Relaxed structures: CdTe

In CdTe, a fraction x of the Te atoms was replaced by Se. Every composition used one cell of 8 atoms with 4 of these sites, and the atoms and the lattice relaxed.

Cd4Te3Se (Pm-3m), unstable to distortion according to a learned potential, relaxed in PBEsol (VASP):
{"group": "Pm-3m", "cell": {"a": 5.92}, "sites": [["Cd", "1a", 0, 0, 0], ["Cd", "3c", 0, 0.5, 0.5], ["Se", "1b", 0.5, 0.5, 0.5], ["Te", "3d", 0, 0, 0.5]]}

Cd2TeSe (P4/mmm), relaxed in PBEsol (VASP):
{"group": "P4/mmm", "cell": {"a": 4.123, "c": 5.835}, "sites": [["Cd", "1b", 0, 0, 0.5], ["Cd", "1c", 0.5, 0.5, 0], ["Se", "1a", 0, 0, 0], ["Te", "1d", 0.5, 0.5, 0.5]]}

Cd4TeSe3 (Pm-3m), unstable to distortion according to a learned potential, relaxed in PBEsol (VASP):
{"group": "Pm-3m", "cell": {"a": 5.738}, "sites": [["Cd", "1b", 0.5, 0.5, 0.5], ["Cd", "3d", 0, 0, 0.5], ["Se", "3c", 0, 0.5, 0.5], ["Te", "1a", 0, 0, 0]]}
